Relaxed structures: GaAl4N5

One point defect at a time was put into GaAl4N5: N vacancy (site 5 of 5); Al vacancy (site 3 of 4); F interstitial. The perfect cell has 50 atoms. Its lattice was held, and the atoms relaxed.

GaAl4N5 (Cm), relaxed in r2SCAN:
{"group": "Cm", "cell": {"a": 10.313, "b": 3.108, "c": 7.616, "beta": 119.55}, "sites": [["Al", "2a", 0.2011, 0, 0.8032], ["Al", "2a", 0.2986, 0.5, 0.1987], ["Al", "2a", 0.4017, 0, 0.6013], ["Al", "2a", 0.4988, 0.5, 0.997], ["Ga", "2a", 0.0997, 0.5, 0.3997], ["N", "2a", 0.0011, 0, 0.7493], ["N", "2a", 0.0984, 0.5, 0.1424], ["N", "2a", 0.2054, 0, 0.5586], ["N", "2a", 0.3007, 0.5, 0.9514], ["N", "2a", 0.3944, 0, 0.3484]]}

A neutral N vacancy (site 5 of 5) in GaAl4N5 (Cm), 50-atom cell, spin-polarized, relaxed in r2SCAN:
49
Lattice="3.7529 0 -6.6274 -6.5599 0 -6.623 -5.1564 7.7695 0.0022" pbc="T T T"
N -3.761 3.113 -11.584
Al -3.293 1.549 -10.611
Al -3.294 4.669 -10.607
N -1.419 1.547 -10.347
N -6.575 6.222 -10.345
Ga -0.894 0 -9.304
Ga -6.086 1.544 -9.263
Ga -6.085 4.663 -9.278
N 1.014 0 -8.936
N -4.159 1.544 -8.922
N -4.162 4.661 -8.93
N -9.315 6.225 -8.92
Al -3.646 0 -7.932
Al 1.417 1.552 -7.939
Al -3.733 3.102 -7.94
Al -8.89 4.668 -7.938
Al -3.739 6.217 -7.937
N -1.801 0 -7.606
N -7.038 1.543 -7.556
N -1.881 3.115 -7.572
N -7.038 4.655 -7.57
N -1.881 6.227 -7.558
Al -1.404 1.556 -6.615
Al -6.56 3.099 -6.598
Al -1.403 4.67 -6.601
Al -6.561 6.213 -6.613
Al 3.698 0 -6.531
N 0.465 1.564 -6.301
N -4.691 3.093 -6.31
N 0.466 4.676 -6.312
N -4.691 6.205 -6.298
Al -4.231 1.514 -5.367
Al -9.388 6.256 -5.365
Al 0.898 0 -5.313
Al 0.939 3.116 -5.317
Al -4.218 4.654 -5.315
N -2.364 1.543 -4.969
N -2.357 4.657 -4.959
N -7.521 6.226 -4.967
N 2.723 0 -4.92
Al -1.888 0 -3.982
Al -1.891 3.101 -3.982
Al -1.889 6.22 -3.986
N -0.039 0 -3.69
N -0.023 3.103 -3.697
N -5.179 4.667 -3.695
Ga -4.682 3.106 -2.652
Ga -4.683 6.226 -2.638
N -2.759 3.108 -2.305

A neutral N vacancy (site 5 of 5) in GaAl4N5 (Cm), 50-atom cell, spin-polarized, relaxed in PBEsol:
49
Lattice="3.757 0 -6.6325 -6.5659 0 -6.6275 -5.1614 7.7851 0.0025" pbc="T T T"
N -3.763 3.116 -11.592
Al -3.294 1.556 -10.618
Al -3.294 4.674 -10.614
N -1.422 1.549 -10.345
N -6.583 6.236 -10.342
Ga -0.908 0 -9.297
Ga -6.089 4.668 -9.28
N 1.004 0 -8.941
N -4.171 1.549 -8.93
N -4.167 4.671 -8.936
N -9.333 6.236 -8.927
Al -3.684 0 -7.954
Al 1.419 1.556 -7.947
Al -3.738 3.111 -7.946
Al -8.9 4.675 -7.943
Al -3.743 6.229 -7.944
N -1.844 0 -7.593
N -7.038 1.55 -7.568
N -1.883 3.118 -7.581
N -7.045 4.667 -7.578
N -1.877 6.235 -7.571
Al 3.708 0 -6.577
Al -1.404 1.562 -6.617
Al -6.566 3.111 -6.604
Al -1.405 4.674 -6.607
Al -6.565 6.224 -6.614
N 0.468 1.563 -6.307
N -4.694 3.105 -6.31
N 0.467 4.68 -6.313
N -4.693 6.222 -6.304
Al 0.916 0 -5.325
Al -4.221 1.556 -5.339
Al 0.94 3.116 -5.322
Al -4.221 4.669 -5.32
Al -9.382 6.229 -5.336
N -2.363 1.548 -4.972
N -2.359 4.669 -4.962
N -7.524 6.237 -4.969
N 2.767 0 -4.943
Al -1.888 0 -3.984
Al -1.89 3.111 -3.984
Al -1.89 6.229 -3.988
N -0.028 0 -3.697
N -0.022 3.112 -3.7
N -5.183 4.674 -3.697
Ga 0.471 1.552 -2.651
Ga -4.685 3.118 -2.65
Ga -4.691 6.233 -2.648
N -2.763 3.114 -2.306

A neutral Al vacancy (site 3 of 4) in GaAl4N5 (Cm), 50-atom cell, spin-polarized, relaxed in r2SCAN:
49
Lattice="3.7529 0 -6.6274 -6.5599 0 -6.623 -5.1564 7.7695 0.0022" pbc="T T T"
Al -2.811 0 -13.24
N -3.761 3.095 -11.585
Al -3.299 1.548 -10.605
Al -3.278 4.643 -10.589
N -1.436 1.554 -10.328
N -6.592 6.216 -10.326
Ga -0.942 0 -9.298
Ga -6.096 1.58 -9.256
Ga -6.08 4.671 -9.274
N -4.16 1.556 -8.924
N -4.16 4.649 -8.929
N -9.316 6.213 -8.922
N 0.889 0 -8.759
Al -3.741 0 -7.936
Al -3.734 3.101 -7.93
Al -8.891 4.669 -7.928
Al -3.722 6.185 -7.943
N -1.889 0 -7.576
N -7.039 1.563 -7.562
N -1.879 3.108 -7.578
N -7.035 4.662 -7.576
N -1.882 6.207 -7.564
Al -1.384 1.541 -6.624
Al -6.562 3.117 -6.597
Al -1.406 4.652 -6.599
Al -6.541 6.228 -6.622
N -4.7 0 -6.304
N 0.475 1.563 -6.306
N -4.697 3.113 -6.302
N 0.459 4.656 -6.304
N -4.682 6.207 -6.304
Al 0.945 0 -5.365
Al -4.243 1.545 -5.32
Al 0.94 3.112 -5.316
Al -4.217 4.657 -5.314
Al -9.399 6.225 -5.318
N -2.407 1.733 -5.077
N -7.563 6.037 -5.075
N 2.805 0 -4.974
N -2.358 4.674 -4.96
Al -1.875 3.127 -3.964
Al -1.896 6.222 -3.98
N 0.191 0 -3.66
N -0.017 3.117 -3.695
N -5.174 4.653 -3.693
Ga -4.677 3.099 -2.649
Ga -4.692 6.189 -2.63
N -2.756 3.12 -2.304
Al -2.318 1.585 -1.318

A neutral Al vacancy (site 3 of 4) in GaAl4N5 (Cm), 50-atom cell, spin-polarized, relaxed in PBEsol:
49
Lattice="3.757 0 -6.6325 -6.5659 0 -6.6275 -5.1614 7.7851 0.0025" pbc="T T T"
N -3.763 3.099 -11.594
Al -3.301 1.55 -10.611
Al -3.281 4.654 -10.598
N -1.435 1.556 -10.331
N -6.596 6.229 -10.328
Ga -0.938 0 -9.303
Ga -6.102 1.578 -9.266
Ga -6.084 4.68 -9.282
N -4.165 1.559 -8.929
N -4.166 4.658 -8.935
N -9.326 6.226 -8.927
N 0.889 0 -8.767
Al -3.726 6.2 -7.951
Al -3.746 0 -7.941
Al -3.739 3.108 -7.936
Al -8.9 4.677 -7.933
N -1.89 0 -7.583
N -7.043 1.566 -7.571
N -1.879 3.115 -7.588
N -7.041 4.67 -7.585
N -1.882 6.219 -7.573
Al 3.753 0 -6.624
Al -1.386 1.545 -6.628
Al -6.57 3.122 -6.603
Al -1.408 4.663 -6.605
Al -6.548 6.24 -6.625
N -4.704 0 -6.307
N 0.476 1.566 -6.309
N -4.702 3.121 -6.305
N 0.459 4.664 -6.308
N -4.686 6.219 -6.306
Al 0.944 0 -5.366
Al -4.244 1.548 -5.322
Al 0.942 3.119 -5.319
Al -4.22 4.666 -5.317
Al -9.405 6.237 -5.32
N -2.409 1.739 -5.082
N -7.57 6.047 -5.08
N 2.81 0 -4.978
N -2.359 4.686 -4.964
Al -1.877 3.132 -3.968
Al -1.896 6.235 -3.981
N 0.187 0 -3.662
N -0.015 3.123 -3.694
N -5.177 4.662 -3.691
Ga -4.68 3.105 -2.652
Ga -4.698 6.207 -2.636
N -2.761 3.127 -2.305
Al -2.322 1.585 -1.321

A neutral F interstitial in GaAl4N5 (Cm), 50-atom cell, spin-polarized, relaxed in r2SCAN:
51
Lattice="3.7529 0 -6.6274 -6.5599 0 -6.623 -5.1564 7.7695 0.0022" pbc="T T T"
Al -5.651 6.223 -11.942
N -3.785 3.114 -11.593
Al -3.321 1.554 -10.626
Al -3.339 4.67 -10.613
N -1.458 1.554 -10.34
N -6.637 6.211 -10.338
Ga -6.069 1.554 -9.267
Ga -0.998 3.125 -9.278
Ga -6.111 4.68 -9.267
Ga -6.154 7.752 -9.275
N -4.162 1.554 -8.933
N -4.196 4.642 -8.934
N -9.352 6.235 -8.931
N -4.298 7.662 -8.897
Al -3.769 0.002 -7.935
Al -3.769 3.106 -7.935
Al -8.938 4.7 -7.927
Al -3.782 6.178 -7.93
N -1.926 3.119 -7.578
N -7.079 4.67 -7.57
N -1.923 6.207 -7.573
N -7.082 7.758 -7.576
N -7.028 1.554 -7.501
Al -1.433 1.554 -6.646
Al -6.586 3.118 -6.599
Al -1.433 4.658 -6.599
Al -6.59 6.22 -6.597
Al -1.43 7.759 -6.601
N 0.442 1.554 -6.324
N -4.729 3.124 -6.311
N 0.434 4.679 -6.298
N -4.722 6.198 -6.296
N -9.885 7.753 -6.309
Al -4.27 1.554 -5.362
Al 0.926 3.117 -5.352
Al -4.248 4.654 -5.317
Al -4.23 7.76 -5.35
N -2.446 1.554 -5.098
N -2.392 4.651 -4.961
N -7.549 6.226 -4.959
N -2.381 7.763 -4.967
Al -1.922 0.031 -3.975
Al -1.922 3.076 -3.975
Al -1.935 6.207 -3.988
N 0.011 3.169 -3.733
N -5.234 4.666 -3.713
N -5.145 7.709 -3.731
F -1.519 1.554 -3
Ga -4.707 6.197 -2.642
N -2.894 3.215 -2.272
Al -2.356 1.554 -1.359

A neutral F interstitial in GaAl4N5 (Cm), 50-atom cell, spin-polarized, relaxed in PBEsol:
51
Lattice="3.757 0 -6.6325 -6.5659 0 -6.6275 -5.1614 7.7851 0.0025" pbc="T T T"
Al -5.657 6.235 -11.95
N -3.787 3.12 -11.601
Al -3.321 1.557 -10.634
Al -3.341 4.679 -10.621
N -6.554 3.173 -10.356
N -1.456 1.557 -10.344
N -6.642 6.224 -10.342
Ga -6.067 1.557 -9.275
Ga -1 3.13 -9.287
Ga -6.117 4.69 -9.276
Ga -6.161 7.769 -9.285
N -4.162 1.557 -8.939
N -4.202 4.651 -8.94
N -9.363 6.248 -8.937
N -4.303 7.679 -8.903
Al -3.772 0.001 -7.941
Al -3.772 3.113 -7.941
Al -8.946 4.71 -7.933
Al -3.785 6.189 -7.935
N -1.925 3.126 -7.585
N -7.084 4.68 -7.579
N -1.923 6.219 -7.581
N -7.086 7.774 -7.583
N -7.034 1.557 -7.511
Al -1.433 1.557 -6.653
Al -6.593 3.126 -6.606
Al -1.434 4.668 -6.606
Al -6.595 6.232 -6.603
Al -1.432 7.774 -6.608
N 0.442 1.557 -6.325
N -4.733 3.131 -6.315
N 0.435 4.688 -6.301
N -4.726 6.211 -6.299
N -9.895 7.768 -6.312
Al -4.277 1.557 -5.365
Al 0.926 3.123 -5.353
Al -4.235 7.777 -5.351
Al -4.253 4.664 -5.32
N -2.448 1.557 -5.103
N -2.394 4.662 -4.965
N -7.555 6.237 -4.963
N -2.383 7.779 -4.971
Al -1.925 0.026 -3.982
Al -1.925 3.088 -3.982
Al -1.936 6.221 -3.991
N -5.237 4.675 -3.712
N -5.15 7.726 -3.726
F -1.524 1.557 -3.005
Ga -4.713 6.209 -2.646
N -2.899 3.22 -2.273
Al -2.363 1.557 -1.354
